Relaxed structures: ScTiN

Films of ScTiN were cut with (010) or (100) faces. Each has the bulk's composition, and bare surfaces. Indices refer to the conventional cell of the ordered crystal (Pnma). The in-plane lattice was held at the bulk's, and all atoms relaxed.

ScTiN (Pnma), relaxed in PBEsol:
{"group": "Pnma", "cell": {"a": 5.304, "b": 3.13, "c": 10.08}, "sites": [["N", "4c", 0.2426, 0.25, 0.503], ["Sc", "4c", 0.0837, 0.25, 0.8772], ["Ti", "4c", 0.0814, 0.75, 0.6057]]}

The (010) surface of ScTiN (Pnma), 9.4 Å film, relaxed in r2SCAN:
36
Lattice="10.1587 0 0 0 5.3372 0 0 0 20.8275" pbc="T T F"
Sc 3.947 2.369 6.45
Sc 1.132 5.037 6.45
Ti 6.14 0.277 6.594
N 0.074 1.461 6.632
Ti 9.098 2.945 6.594
N 5.005 4.13 6.632
N 5.075 1.3 7.995
N 0.004 3.968 7.995
Sc 8.86 0.429 8.076
Ti 1.143 2.236 8.112
Sc 6.378 3.098 8.076
Ti 3.936 4.904 8.112
Ti 6.144 0.422 9.605
N 0.037 1.368 9.643
Sc 3.845 2.225 9.614
Ti 9.094 3.091 9.605
N 5.043 4.037 9.643
Sc 1.234 4.894 9.614
Sc 8.924 0.443 11.213
N 5.116 1.301 11.184
Ti 1.065 2.247 11.222
Sc 6.314 3.112 11.213
N 10.122 3.969 11.184
Ti 4.015 4.915 11.222
Ti 6.223 0.433 12.716
Ti 9.015 3.101 12.716
N 10.155 1.369 12.833
Sc 3.781 2.239 12.752
N 5.083 4.038 12.833
Sc 1.298 4.908 12.752
N 5.154 1.207 14.196
Ti 1.061 2.392 14.234
N 10.085 3.876 14.196
Ti 4.018 5.061 14.234
Sc 9.027 0.3 14.378
Sc 6.211 2.968 14.378

The (010) surface of ScTiN (Pnma), 9.4 Å film, relaxed in PBEsol:
36
Lattice="10.0791 0 0 0 5.3033 0 0 0 20.8275" pbc="T T F"
Sc 3.904 2.337 6.506
Sc 1.136 4.988 6.506
Ti 6.08 0.289 6.625
N 0.066 1.44 6.635
Ti 9.039 2.941 6.625
N 4.973 4.091 6.635
N 5.036 1.301 8.028
N 0.004 3.952 8.028
Sc 8.798 0.435 8.095
Ti 1.13 2.218 8.121
Sc 6.32 3.087 8.095
Ti 3.909 4.87 8.121
Ti 6.092 0.424 9.602
Sc 3.815 2.211 9.618
Ti 9.027 3.075 9.602
Sc 1.224 4.863 9.618
N 0.04 1.361 9.65
N 5 4.012 9.65
Sc 8.855 0.44 11.209
N 5.079 1.291 11.177
Ti 1.052 2.228 11.225
Sc 6.264 3.092 11.209
N 10.04 3.943 11.177
Ti 3.987 4.88 11.225
Ti 6.17 0.433 12.706
Sc 3.759 2.216 12.732
Ti 8.949 3.085 12.706
Sc 1.281 4.868 12.732
N 10.075 1.351 12.799
N 5.043 4.002 12.799
N 5.106 1.212 14.192
Ti 1.04 2.362 14.203
N 10.013 3.864 14.192
Ti 3.999 5.014 14.203
Sc 8.943 0.315 14.321
Sc 6.175 2.967 14.321

The (100) surface of ScTiN (Pnma), 10.6 Å film, relaxed in r2SCAN:
24
Lattice="3.1567 0 0 0 10.1587 0 0 0 22.7378" pbc="T T F"
Sc 0.789 9.957 6.387
Ti 2.368 7.22 6.995
N 0.789 6.03 7.33
N 2.368 0.916 7.397
Sc 2.368 4.563 8.082
Ti 0.789 1.659 8.482
Ti 2.368 9.488 8.834
Sc 0.789 6.77 9.455
N 0.789 0.18 9.98
N 2.368 5.31 10.102
Ti 0.789 4.099 10.655
Sc 2.368 1.251 11.061
Sc 0.789 8.908 11.677
Ti 2.368 6.059 12.083
N 0.789 4.848 12.635
N 2.368 9.979 12.758
Sc 2.368 3.389 13.283
Ti 0.789 0.671 13.904
Ti 2.368 8.5 14.256
Sc 0.789 5.595 14.656
N 0.789 9.243 15.341
N 2.368 4.129 15.408
Ti 0.789 2.939 15.743
Sc 2.368 0.202 16.351

The (100) surface of ScTiN (Pnma), 10.6 Å film, relaxed in PBEsol:
24
Lattice="3.13 0 0 0 10.0791 0 0 0 22.7378" pbc="T T F"
Sc 0.783 9.86 6.424
Ti 2.348 7.146 7.019
N 2.348 0.884 7.422
N 0.783 5.958 7.354
Sc 2.348 4.522 8.108
Ti 0.783 1.628 8.504
Ti 2.348 9.406 8.869
Sc 0.783 6.712 9.464
N 0.783 0.175 9.988
N 2.348 5.273 10.115
Ti 0.783 4.073 10.664
Sc 2.348 1.24 11.066
Sc 0.783 8.839 11.672
Ti 2.348 6.007 12.073
N 0.783 4.807 12.623
N 2.348 9.904 12.75
Sc 2.348 3.367 13.274
Ti 0.783 0.673 13.869
Ti 2.348 8.451 14.234
Sc 0.783 5.557 14.63
N 0.783 9.195 15.316
N 2.348 4.121 15.384
Ti 0.783 2.933 15.719
Sc 2.348 0.219 16.314
